Relaxed structures: TmAu

Films of TmAu with (110) faces were cut to different thicknesses. Each has the bulk's composition, and bare surfaces. The in-plane lattice was held at the bulk's, and all atoms relaxed.

TmAu (Pm-3m), spin-polarized, relaxed in PBEsol (our DFT code):
{"group": "Pm-3m", "cell": {"a": 3.534}, "sites": [["Au", "1b", 0.5, 0.5, 0.5], ["Tm", "1a", 0, 0, 0]]}

TmAu (Pm-3m), spin-polarized, relaxed in r2SCAN (VASP):
{"group": "Pm-3m", "cell": {"a": 3.558}, "sites": [["Au", "1b", 0.5, 0.5, 0.5], ["Tm", "1a", 0, 0, 0]]}

The (110) surface of TmAu (Pm-3m), 7.5 Å film, spin-polarized, relaxed in PBEsol (our DFT code):
6
Lattice="3.534 0 0 0 4.9978 0 0 0 17.9977" pbc="T T F"
Tm 0 2.499 6.504
Au 1.767 0 6.662
Tm 0 0 8.999
Au 1.767 2.499 8.999
Au 1.767 0 11.336
Tm 0 2.499 11.494

The (110) surface of TmAu (Pm-3m), 7.5 Å film, spin-polarized, relaxed in r2SCAN (our DFT code) (doubtful):
6
Lattice="3.5605 0 0 0 5.0353 0 0 0 17.9977" pbc="T T F"
Tm 0 2.518 6.476
Au 1.78 0 6.635
Tm 0 0 8.999
Au 1.78 2.518 8.999
Au 1.78 0 11.363
Tm 0 2.518 11.522
